Crystal record: Cs2CuPbF6 (Fm-3m)

Cs2CuPbF6 was modelled from Cs2AgPbF6 (Immm) by replacing Ag by Cu.

How was it computed?
The geometry is from r2SCAN (our DFT code, 500 eV cutoff) under symmetry constraints. Values from PBEsol (our DFT code) and the machine-learned potential SevenNet-l3i5 follow a separate relaxation.

Computing times, on virtual CPUs of a shared AMD EPYC server
Method | k-points | One run
r2SCAN (our DFT code) | 6×6×6 | 41 s on 1 CPU
PBEsol (our DFT code) | 6×6×6 | 30 s on 1 CPU
TM (VASP) | 6×6×6 | not given
LAK (VASP) | 6×6×6 | not given
SevenNet-l3i5 | n/a | under 1 s on 1 CPU
PBEsol+DMFT (w2dynamics) | 8×8×8 | not given
One run is the wall time to compute the 10-atom cell from scratch, at fixed geometry with those k-points, plus any analysis of its bands, orbitals and charges, which differs between methods. DMFT's k-points and times are for primitive cells, which can have fewer atoms, and one run covers its bands and all the iterations of its loop.

A machine-learned potential finds that this structure, once disturbed, distorts and gains at least 21 meV per atom. r2SCAN often misses the gap of magnetic compounds like this one. The density of states is a broadened average over interpolated bands, and can be 20% or more from the value at the Fermi level itself. Bulk Cs2CuPbF6 was computed with parallel spins. At its relaxed geometry under PBEsol, the lower of two antiparallel starts ends within 15 meV per magnetic atom, so the true order is left open.

Where are the atoms?
data_Cs2CuPbF6
_symmetry_space_group_name_H-M 'Fm-3m'
_symmetry_Int_Tables_number 225
_cell_length_a 8.953
_cell_length_b 8.953
_cell_length_c 8.953
_cell_angle_alpha 90
_cell_angle_beta 90
_cell_angle_gamma 90
loop_
_atom_site_label
_atom_site_fract_x
_atom_site_fract_y
_atom_site_fract_z
F1 0 0 0.2715
Cu1 0 0 0.5
Cs1 0.25 0.25 0.25
Pb1 0 0 0

What does the calculation predict?
Property | r2SCAN | PBEsol | SevenNet-l3i5
Formation energy (eV/atom) | −2.505 | −2.264 | −2.326
Spin moment per atom (μB) | 0.10 | 0.10 | n/a
Volume per atom (Å³) | 17.94 | 17.70 | 18.74
Density of states at E_F (states/eV per atom) | 0.38 | 0.36 | n/a

It has no band gap in r2SCAN, and the states at the Fermi level are mainly Cu d. The hybrid HSE06 in our DFT code has no result, as its electronic state failed the program's own checks. The hybrid HSE06 in the program VASP has no result, as it failed a test of convergence. Dynamical mean-field theory (PBEsol+DMFT in w2dynamics; U = 9.4 eV and J = 0.98 eV on Cu d; a static U of 12 eV on F p) describes the paramagnet at 600 K. Such results depend on U and J, and a gap is typically 0.6 eV off. The paramagnet is an insulator, whose states are 22% Cu d just below the gap and 93% just above. It has a gap of about 5.3 eV and unscreened d moments of up to 1.0 μB.

What is known of its stability?
At 0 K, r2SCAN finds it unstable, with imaginary vibration at the zone centre (down to 1029i cm⁻¹).